Triclinic MgZn3Ge2Si2O12 from first principles

This crystal was derived from Mg2GeSiO6 (Cc; itself made from MgGeO3 by substitution) by replacing 75% of the Mg by Zn in an ordered pattern.

How was it computed?
We optimised the atoms and lattice with plane-wave r2SCAN in VASP. We then ran the hybrid HSE06@PBE (GPAW) on the result.

Computing times, on virtual CPUs of a shared Intel Xeon server
Method | k-points | One run
r2SCAN (VASP) | 3×3×4 | not given
revTPSS (VASP) | 3×3×4 | not given
HSE06@PBE (GPAW) | 2×2×2 | 4.7 min on 4 CPUs
One run is the wall time to compute the 20-atom cell from scratch, at fixed geometry with those k-points, plus any analysis of its bands, orbitals and charges, which differs between methods.

Where are the atoms?
The crystal is triclinic (P1). Its primitive cell in POSCAR format:
MgZn3Ge2Si2O12
1.0
-1.2932 -4.5836 -4.7426
-1.2851 4.5641 -4.7255
5.2577 0.0046 0.3031
O Mg Zn Si Ge
12 1 3 2 2
Direct
0.6171 0.6745 0.4917
0.3031 0.4242 0.963
0.4231 0.3011 0.4622
0.6781 0.6178 0.9937
0.3817 0.8619 0.1335
0.1354 0.631 0.3956
0.632 0.1352 0.8929
0.8626 0.3798 0.6385
0.9597 0.791 0.8569
0.1955 0.0325 0.6483
0.0297 0.1995 0.1445
0.7851 0.9636 0.3635
0.8996 0.0954 0.7541
0.0986 0.8986 0.2537
0.2416 0.751 0.7686
0.7527 0.2417 0.2683
0.7859 0.6122 0.7435
0.6132 0.7857 0.2438
0.3922 0.2122 0.7422
0.2131 0.3913 0.2413

What is known of its stability?
At 0 K, the machine-learned potential MACE-MPA-0+D3(BJ) finds no imaginary vibration in a supercell of 40 atoms.

What does the calculation predict?
Method | Band gap (eV) | Formation energy (eV/atom) | Volume per atom (Å³) | Harmonic-mean electron mass (m_e)
r2SCAN | 3.54 | −2.280 | 11.21 | 0.382
HSE06@PBE | 4.91 | n/a | n/a | n/a

In r2SCAN the gap is indirect; the valence edge is mainly O p and Zn d; the conduction edge is mainly O s and Zn s.